Relaxed structures: Ni2Si

One point defect at a time was put into Ni2Si: Si vacancy; Ni vacancy; Si interstitial. The perfect cell has 24 atoms. Its lattice was held, and the atoms relaxed.

A neutral Si vacancy in Ni2Si (Fm-3m), 24-atom cell, relaxed in PBE:
{"group": "Fm-3m", "cell": {"a": 10.637}, "sites": [["Ni", "32f", 0.1216, 0.1216, 0.1216], ["Ni", "32f", 0.125, 0.125, 0.375], ["Si", "4b", 0, 0, 0.5], ["Si", "24d", 0, 0.25, 0.25]]}

A neutral Ni vacancy in Ni2Si (Fm-3m), 24-atom cell, relaxed in PBE:
{"group": "F-43m", "cell": {"a": 10.637}, "sites": [["Ni", "4a", 0, 0, 0], ["Ni", "4c", 0.25, 0.25, 0.25], ["Ni", "4d", 0.25, 0.25, 0.75], ["Ni", "24f", 0, 0, 0.2477], ["Ni", "24g", 0.0014, 0.25, 0.25], ["Si", "16e", 0.1207, 0.1207, 0.3793], ["Si", "16e", 0.1251, 0.1251, 0.8749]]}

A neutral Si interstitial in Ni2Si (Fm-3m), 24-atom cell, relaxed in PBE:
{"group": "Fm-3m", "cell": {"a": 10.637}, "sites": [["Ni", "32f", 0.1257, 0.1257, 0.1257], ["Ni", "32f", 0.1262, 0.1262, 0.3738], ["Si", "4b", 0, 0, 0.5], ["Si", "8c", 0.25, 0.25, 0.25], ["Si", "24e", 0, 0, 0.2457]]}
